Relaxed structures: AlB4N5

Hydrostatic pressure was applied to AlB4N5. The atoms and the lattice relaxed at each pressure.

AlB4N5 (I-4m2), relaxed in TM (VASP):
{"group": "I-4m2", "cell": {"a": 2.642, "c": 19.162}, "sites": [["Al", "2a", 0, 0, 0], ["B", "4e", 0, 0, 0.2037], ["B", "4e", 0, 0, 0.3892], ["N", "2c", 0, 0.5, 0.25], ["N", "4f", 0, 0.5, 0.0649], ["N", "4f", 0, 0.5, 0.6575]]}

AlB4N5 (I-4m2), relaxed in r2SCAN+D3(BJ)-ATM (our DFT code):
{"group": "I-4m2", "cell": {"a": 2.64, "c": 19.119}, "sites": [["Al", "2a", 0, 0, 0], ["B", "4e", 0, 0, 0.2036], ["B", "4e", 0, 0, 0.3895], ["N", "2c", 0, 0.5, 0.25], ["N", "4f", 0, 0.5, 0.0645], ["N", "4f", 0, 0.5, 0.6573]]}

AlB4N5 (I-4m2), at 2.5 GPa, relaxed in r2SCAN (our DFT code):
{"group": "I-4m2", "cell": {"a": 2.638, "c": 19.105}, "sites": [["Al", "2a", 0, 0, 0], ["B", "4e", 0, 0, 0.2036], ["B", "4e", 0, 0, 0.3895], ["N", "2c", 0, 0.5, 0.25], ["N", "4f", 0, 0.5, 0.0645], ["N", "4f", 0, 0.5, 0.6573]]}

AlB4N5 (I-4m2), at 2.5 GPa, relaxed in PBEsol (our DFT code):
{"group": "I-4m2", "cell": {"a": 2.634, "c": 19.117}, "sites": [["Al", "2a", 0, 0, 0], ["B", "4e", 0, 0, 0.2037], ["B", "4e", 0, 0, 0.3892], ["N", "2c", 0, 0.5, 0.25], ["N", "4f", 0, 0.5, 0.0651], ["N", "4f", 0, 0.5, 0.6575]]}

AlB4N5 (I-4m2), at 2.5 GPa, relaxed in TM (VASP):
{"group": "I-4m2", "cell": {"a": 2.635, "c": 19.119}, "sites": [["Al", "2a", 0, 0, 0], ["B", "4e", 0, 0, 0.2037], ["B", "4e", 0, 0, 0.3892], ["N", "2c", 0, 0.5, 0.25], ["N", "4f", 0, 0.5, 0.0649], ["N", "4f", 0, 0.5, 0.6575]]}

AlB4N5 (I-4m2), at 2.5 GPa, relaxed in r2SCAN+D3(BJ)-ATM (our DFT code):
{"group": "I-4m2", "cell": {"a": 2.633, "c": 19.076}, "sites": [["Al", "2a", 0, 0, 0], ["B", "4e", 0, 0, 0.2036], ["B", "4e", 0, 0, 0.3895], ["N", "2c", 0, 0.5, 0.25], ["N", "4f", 0, 0.5, 0.0645], ["N", "4f", 0, 0.5, 0.6573]]}

AlB4N5 (I-4m2), at 5 GPa, relaxed in r2SCAN (our DFT code):
{"group": "I-4m2", "cell": {"a": 2.631, "c": 19.063}, "sites": [["Al", "2a", 0, 0, 0], ["B", "4e", 0, 0, 0.2036], ["B", "4e", 0, 0, 0.3895], ["N", "2c", 0, 0.5, 0.25], ["N", "4f", 0, 0.5, 0.0645], ["N", "4f", 0, 0.5, 0.6573]]}

AlB4N5 (I-4m2), at 5 GPa, relaxed in PBEsol (our DFT code):
{"group": "I-4m2", "cell": {"a": 2.627, "c": 19.074}, "sites": [["Al", "2a", 0, 0, 0], ["B", "4e", 0, 0, 0.2038], ["B", "4e", 0, 0, 0.3892], ["N", "2c", 0, 0.5, 0.25], ["N", "4f", 0, 0.5, 0.0652], ["N", "4f", 0, 0.5, 0.6575]]}

AlB4N5 (I-4m2), at 5 GPa, relaxed in TM (VASP):
{"group": "I-4m2", "cell": {"a": 2.629, "c": 19.076}, "sites": [["Al", "2a", 0, 0, 0], ["B", "4e", 0, 0, 0.2037], ["B", "4e", 0, 0, 0.3892], ["N", "2c", 0, 0.5, 0.25], ["N", "4f", 0, 0.5, 0.065], ["N", "4f", 0, 0.5, 0.6575]]}

AlB4N5 (I-4m2), at 5 GPa, relaxed in r2SCAN+D3(BJ)-ATM (our DFT code):
{"group": "I-4m2", "cell": {"a": 2.627, "c": 19.034}, "sites": [["Al", "2a", 0, 0, 0], ["B", "4e", 0, 0, 0.2036], ["B", "4e", 0, 0, 0.3895], ["N", "2c", 0, 0.5, 0.25], ["N", "4f", 0, 0.5, 0.0646], ["N", "4f", 0, 0.5, 0.6573]]}

AlB4N5 (I-4m2), at 7.5 GPa, relaxed in r2SCAN (our DFT code):
{"group": "I-4m2", "cell": {"a": 2.625, "c": 19.022}, "sites": [["Al", "2a", 0, 0, 0], ["B", "4e", 0, 0, 0.2036], ["B", "4e", 0, 0, 0.3895], ["N", "2c", 0, 0.5, 0.25], ["N", "4f", 0, 0.5, 0.0646], ["N", "4f", 0, 0.5, 0.6573]]}

AlB4N5 (I-4m2), at 7.5 GPa, relaxed in PBEsol (our DFT code):
{"group": "I-4m2", "cell": {"a": 2.621, "c": 19.032}, "sites": [["Al", "2a", 0, 0, 0], ["B", "4e", 0, 0, 0.2038], ["B", "4e", 0, 0, 0.3892], ["N", "2c", 0, 0.5, 0.25], ["N", "4f", 0, 0.5, 0.0652], ["N", "4f", 0, 0.5, 0.6575]]}

AlB4N5 (I-4m2), at 7.5 GPa, relaxed in TM (VASP):
{"group": "I-4m2", "cell": {"a": 2.622, "c": 19.035}, "sites": [["Al", "2a", 0, 0, 0], ["B", "4e", 0, 0, 0.2037], ["B", "4e", 0, 0, 0.3892], ["N", "2c", 0, 0.5, 0.25], ["N", "4f", 0, 0.5, 0.065], ["N", "4f", 0, 0.5, 0.6575]]}

AlB4N5 (I-4m2), at 7.5 GPa, relaxed in r2SCAN+D3(BJ)-ATM (our DFT code):
{"group": "I-4m2", "cell": {"a": 2.621, "c": 18.993}, "sites": [["Al", "2a", 0, 0, 0], ["B", "4e", 0, 0, 0.2036], ["B", "4e", 0, 0, 0.3895], ["N", "2c", 0, 0.5, 0.25], ["N", "4f", 0, 0.5, 0.0646], ["N", "4f", 0, 0.5, 0.6573]]}

AlB4N5 (I-4m2), at 10 GPa, relaxed in r2SCAN (our DFT code):
{"group": "I-4m2", "cell": {"a": 2.619, "c": 18.982}, "sites": [["Al", "2a", 0, 0, 0], ["B", "4e", 0, 0, 0.2036], ["B", "4e", 0, 0, 0.3895], ["N", "2c", 0, 0.5, 0.25], ["N", "4f", 0, 0.5, 0.0646], ["N", "4f", 0, 0.5, 0.6573]]}

AlB4N5 (I-4m2), at 10 GPa, relaxed in PBEsol (our DFT code):
{"group": "I-4m2", "cell": {"a": 2.614, "c": 18.991}, "sites": [["Al", "2a", 0, 0, 0], ["B", "4e", 0, 0, 0.2038], ["B", "4e", 0, 0, 0.3891], ["N", "2c", 0, 0.5, 0.25], ["N", "4f", 0, 0.5, 0.0652], ["N", "4f", 0, 0.5, 0.6575]]}

AlB4N5 (I-4m2), at 10 GPa, relaxed in TM (VASP):
{"group": "I-4m2", "cell": {"a": 2.616, "c": 18.995}, "sites": [["Al", "2a", 0, 0, 0], ["B", "4e", 0, 0, 0.2037], ["B", "4e", 0, 0, 0.3892], ["N", "2c", 0, 0.5, 0.25], ["N", "4f", 0, 0.5, 0.065], ["N", "4f", 0, 0.5, 0.6575]]}

AlB4N5 (I-4m2), at 10 GPa, relaxed in r2SCAN+D3(BJ)-ATM (our DFT code):
{"group": "I-4m2", "cell": {"a": 2.615, "c": 18.954}, "sites": [["Al", "2a", 0, 0, 0], ["B", "4e", 0, 0, 0.2036], ["B", "4e", 0, 0, 0.3895], ["N", "2c", 0, 0.5, 0.25], ["N", "4f", 0, 0.5, 0.0646], ["N", "4f", 0, 0.5, 0.6573]]}
